Relaxed structures: In2AsSb

Films of In2AsSb with (100) faces were cut to different thicknesses. Each has the bulk's composition, and bare surfaces. Indices refer to the conventional cell of the ordered crystal (P4/nmm). The in-plane lattice was held at the bulk's, and all atoms relaxed.

In2AsSb (P4/nmm), relaxed in PBEsol:
{"group": "P4/nmm", "origin": 2, "cell": {"a": 5.675, "c": 6.334}, "sites": [["As", "2c", 0.25, 0.25, 0.5736], ["In", "2a", 0.25, 0.75, 0], ["In", "2b", 0.25, 0.75, 0.5], ["Sb", "2c", 0.25, 0.25, 0.1473]]}

The (100) surface of In2AsSb (P4/nmm), 5.7 Å film, relaxed in PBEsol:
8
Lattice="5.6741 0 0 0 6.3352 0 0 0 15.8374" pbc="T T F"
Sb 2.837 5.303 6.043
As 2.837 2.637 6.36
In 0 2.465 6.89
In 0 5.682 7.102
In 2.837 0.654 8.735
In 2.837 3.87 8.947
As 0 3.698 9.477
Sb 0 1.032 9.794

The (100) surface of In2AsSb (P4/nmm), 8.5 Å film, relaxed in PBEsol:
12
Lattice="5.6741 0 0 0 6.3352 0 0 0 18.6749" pbc="T T F"
Sb 2.837 5.587 6.176
As 2.837 2.982 6.548
In 0 2.762 6.607
In 0 5.826 6.97
Sb 0 1.301 9.337
In 2.837 3.173 9.337
As 0 4.235 9.337
In 2.837 6.259 9.337
In 0 5.826 11.705
In 0 2.762 12.068
As 2.837 2.982 12.127
Sb 2.837 5.587 12.498

The (100) surface of In2AsSb (P4/nmm), 11.3 Å film, relaxed in PBEsol:
16
Lattice="5.6741 0 0 0 6.3352 0 0 0 21.5123" pbc="T T F"
Sb 2.837 5.207 6.197
As 2.837 2.584 6.621
In 0 2.292 6.658
In 0 5.51 6.971
In 2.837 6.331 8.976
In 2.837 3.093 9.336
As 0 3.577 9.312
Sb 0 0.85 9.575
Sb 2.837 5.485 11.937
As 2.837 2.758 12.2
In 0 3.242 12.176
In 0 0.005 12.536
In 2.837 0.825 14.542
As 0 3.752 14.891
In 2.837 4.043 14.854
Sb 0 1.128 15.315
